Relaxed structures: ZrMnGa5

One point defect at a time was put into ZrMnGa5: Mn vacancy; Ga vacancy (12-fold site); Zr-on-Ga antisite (11-fold site). The perfect cell has 28 atoms. Its lattice was held, and the atoms relaxed.

ZrMnGa5 (P4/mmm), spin-polarized, relaxed in r2SCAN:
{"group": "P4/mmm", "cell": {"a": 4.086, "c": 6.955}, "sites": [["Ga", "1c", 0.5, 0.5, 0], ["Ga", "4i", 0, 0.5, 0.2963], ["Mn", "1b", 0, 0, 0.5], ["Zr", "1a", 0, 0, 0]]}

A neutral Mn vacancy in ZrMnGa5 (P4/mmm), 28-atom cell, spin-polarized, relaxed in r2SCAN:
{"group": "I4/mmm", "cell": {"a": 8.171, "c": 13.91}, "sites": [["Ga", "8f", 0.25, 0.25, 0.25], ["Ga", "16n", 0, 0.2389, 0.0944], ["Ga", "16n", 0, 0.2501, 0.3961], ["Mn", "2b", 0, 0, 0.5], ["Mn", "4c", 0, 0.5, 0], ["Zr", "4d", 0, 0.5, 0.25], ["Zr", "4e", 0, 0, 0.2436]]}

A neutral Mn vacancy in ZrMnGa5 (P4/mmm), 28-atom cell, spin-polarized, relaxed in PBEsol (doubtful):
{"group": "I4/mmm", "cell": {"a": 8.148, "c": 13.473}, "sites": [["Ga", "8f", 0.25, 0.25, 0.25], ["Ga", "16n", 0, 0.2432, 0.0957], ["Ga", "16n", 0, 0.2494, 0.4021], ["Mn", "2b", 0, 0, 0.5], ["Mn", "4c", 0, 0.5, 0], ["Zr", "4d", 0, 0.5, 0.25], ["Zr", "4e", 0, 0, 0.2472]]}

A neutral Ga vacancy (12-fold site) in ZrMnGa5 (P4/mmm), 28-atom cell, spin-polarized, relaxed in r2SCAN:
{"group": "I4/mmm", "cell": {"a": 8.171, "c": 13.91}, "sites": [["Ga", "2a", 0, 0, 0], ["Ga", "4c", 0, 0.5, 0], ["Ga", "16n", 0, 0.2382, 0.3572], ["Ga", "16n", 0, 0.2544, 0.1486], ["Mn", "8f", 0.25, 0.25, 0.25], ["Zr", "8h", 0.245, 0.245, 0]]}

A neutral Ga vacancy (12-fold site) in ZrMnGa5 (P4/mmm), 28-atom cell, spin-polarized, relaxed in PBEsol:
{"group": "I4/mmm", "cell": {"a": 8.148, "c": 13.473}, "sites": [["Ga", "2a", 0, 0, 0], ["Ga", "4c", 0, 0.5, 0], ["Ga", "16n", 0, 0.2407, 0.3539], ["Ga", "16n", 0, 0.2529, 0.1522], ["Mn", "8f", 0.25, 0.25, 0.25], ["Zr", "8h", 0.2441, 0.2441, 0]]}

A neutral Zr-on-Ga antisite (11-fold site) in ZrMnGa5 (P4/mmm), 28-atom cell, spin-polarized, relaxed in r2SCAN:
28
Lattice="0 8.1711 0 -8.1711 0 0 4.0856 4.0856 6.9548" pbc="T T T"
Ga -6.152 2.043 0.09
Ga -2.019 2.043 0.09
Ga -4.086 6.128 2.001
Ga 0 6.128 2.01
Ga -4.086 2.043 2.075
Zr 0 2.043 2.067
Ga -6.152 4.055 2.063
Ga -2.019 4.055 2.063
Ga -6.152 8.201 2.063
Ga -2.019 8.201 2.063
Mn -4.086 4.142 3.47
Mn 0 4.214 3.524
Mn 0 8.042 3.524
Mn -4.086 8.114 3.47
Ga -4.086 10.214 4.84
Ga 0 10.214 4.84
Ga -2.03 4.113 4.893
Ga 2.03 4.113 4.893
Ga -4.086 6.128 4.938
Ga -2.03 8.144 4.893
Ga 2.03 8.144 4.893
Ga 0 6.128 5.022
Zr -4.086 8.284 6.849
Zr -4.086 12.144 6.849
Zr 0 8.2 6.95
Ga -2.015 10.214 6.948
Ga 2.015 10.214 6.948
Zr 0 12.228 6.95

A neutral Zr-on-Ga antisite (11-fold site) in ZrMnGa5 (P4/mmm), 28-atom cell, spin-polarized, relaxed in PBEsol:
28
Lattice="0 8.1476 0 -8.1476 0 0 4.0738 4.0738 6.7366" pbc="T T T"
Zr -4.074 4.096 -0.001
Zr -4.074 8.125 -0.001
Ga -6.122 2.037 0.051
Ga -2.025 2.037 0.051
Zr 0 2.037 1.995
Ga -4.074 6.111 2.018
Ga 0 6.111 2.045
Ga -4.074 2.037 2.071
Ga -6.115 4.067 2.06
Ga -2.033 4.067 2.06
Ga -6.115 8.154 2.06
Ga -2.033 8.154 2.06
Mn -4.074 4.12 3.373
Mn 0 4.122 3.389
Mn -4.074 8.101 3.373
Mn 0 8.1 3.389
Ga -4.074 10.185 4.631
Ga -2.035 4.091 4.682
Ga 2.035 4.091 4.682
Ga -4.074 6.111 4.723
Ga -2.035 8.13 4.682
Ga 2.035 8.13 4.682
Ga 0 10.185 4.694
Ga 0 6.111 4.766
Zr -4.074 8.294 6.656
Ga -2 10.185 6.733
Ga 2 10.185 6.733
Zr -4.074 12.075 6.656
